Cr2CoPb (Fm-3m)

Cr2CoPb was derived from Fe2CoGa (Fm-3m) by replacing Fe by Cr, then replacing Ga by Pb.

Method
Structure relaxed by PBE in the program Quantum ESPRESSO. Also run on that structure: r2SCAN (VASP). Relaxed separately: the machine-learned potential SevenNet-l3i5 and optB86b-vdW (VASP).

Computing times, on virtual CPUs of a shared server
Method | k-points | One run
PBE (Quantum ESPRESSO) | 11×11×11 | 1.9 min on 8 CPUs
optB86b-vdW (VASP) | 11×11×11 | not given
r2SCAN (VASP) | 11×11×11 | not given
SevenNet-l3i5 | n/a | under 1 s on 1 CPU
One run is the wall time to compute the 4-atom cell from scratch, at fixed geometry with those k-points, plus any analysis of its bands, orbitals and charges, which differs between methods.

The density of states is a broadened average over interpolated bands, and can be 20% or more from the value at the Fermi level itself. The Fermi velocity is from interpolated bands, which at times puts it 10 to 20% too low. The spins were started parallel, and another order may lie lower.

Structure
The crystal is cubic (Fm-3m). Its primitive cell in extended XYZ format, in Å:
4
Lattice="0 3.1851 3.1851 3.1851 0 3.1851 3.1851 3.1851 0" pbc="T T T"
Cr 4.778 4.778 4.778
Cr 1.593 1.593 1.593
Co 0 0 0
Pb 3.185 3.185 3.185

Stability
At 0 K, SevenNet-l3i5 finds it unstable, with imaginary vibration in a supercell of 32 atoms (down to 31i cm⁻¹). In PBE it is unstable against its elements.

Properties
Formation energy (eV/atom): PBE gives 0.628, SevenNet-l3i5 gives 0.609, optB86b-vdW gives 0.704
Spin moment per atom (μB): PBE gives 2.00, r2SCAN gives 2.16, optB86b-vdW gives 1.78
Volume per atom (Å³): PBE gives 16.16, SevenNet-l3i5 gives 15.26, optB86b-vdW gives 15.19
Bulk modulus (GPa): SevenNet-l3i5 gives 123
Density of states at E_F (states/eV per atom): PBE gives 0.83, r2SCAN gives 0.54, optB86b-vdW gives 1.08
Mean Fermi velocity (10⁵ m/s): PBE gives 2.4, r2SCAN gives 3.2, optB86b-vdW gives 1.9

It has no band gap in PBE, and the states at the Fermi level are mainly Cr d and Co d. In VASP, PBE gives a density of states at E_F of 0.96 states/eV per atom.